Relaxed structures: InAl3As4

In InAl3As4, every In atom was replaced by B or Ga. Each began in the structure of InAl3As4, and the atoms and the lattice relaxed within its symmetry.

BAl3As4 (R3m), relaxed in PBEsol (VASP):
{"group": "R3m", "cell": {"a": 3.861, "c": 38.368}, "sites": [["Al", "3a", 0, 0, 0.0042], ["Al", "3a", 0, 0, 0.2501], ["Al", "3a", 0, 0, 0.4961], ["As", "3a", 0, 0, 0.0685], ["As", "3a", 0, 0, 0.3139], ["As", "3a", 0, 0, 0.5598], ["As", "3a", 0, 0, 0.8057], ["B", "3a", 0, 0, 0.7517]]}

BAl3As4 (R3m), relaxed in LDA (Quantum ESPRESSO):
{"group": "R3m", "cell": {"a": 3.83, "c": 38.057}, "sites": [["Al", "3a", 0, 0, 0.5038], ["Al", "3a", 0, 0, 0.7498], ["Al", "3a", 0, 0, 0.9958], ["As", "3a", 0, 0, 0.1942], ["As", "3a", 0, 0, 0.4402], ["As", "3a", 0, 0, 0.6861], ["As", "3a", 0, 0, 0.9316], ["B", "3a", 0, 0, 0.2484]]}

GaAl3As4 (R3m), relaxed in PBEsol (VASP):
{"group": "R3m", "cell": {"a": 4.016, "c": 39.32}, "sites": [["Al", "3a", 0, 0, 0], ["Al", "3a", 0, 0, 0.25], ["Al", "3a", 0, 0, 0.4998], ["As", "3a", 0, 0, 0.0626], ["As", "3a", 0, 0, 0.3126], ["As", "3a", 0, 0, 0.5625], ["As", "3a", 0, 0, 0.8125], ["Ga", "3a", 0, 0, 0.7501]]}

GaAl3As4 (R3m), held on the lattice of InAl3As4, relaxed in PBEsol (VASP):
{"group": "R3m", "cell": {"a": 4.088, "c": 40.089}, "sites": [["Al", "3a", 0, 0, 0], ["Al", "3a", 0, 0, 0.25], ["Al", "3a", 0, 0, 0.4999], ["As", "3a", 0, 0, 0.0625], ["As", "3a", 0, 0, 0.3125], ["As", "3a", 0, 0, 0.5624], ["As", "3a", 0, 0, 0.8125], ["Ga", "3a", 0, 0, 0.7501]]}

GaAl3As4 (R3m), held on the lattice of InAl3As4, relaxed in LDA (Quantum ESPRESSO):
{"group": "R3m", "cell": {"a": 4.051, "c": 39.724}, "sites": [["Al", "3a", 0, 0, 0.0001], ["Al", "3a", 0, 0, 0.25], ["Al", "3a", 0, 0, 0.4998], ["As", "3a", 0, 0, 0.0626], ["As", "3a", 0, 0, 0.3126], ["As", "3a", 0, 0, 0.5624], ["As", "3a", 0, 0, 0.8125], ["Ga", "3a", 0, 0, 0.7501]]}
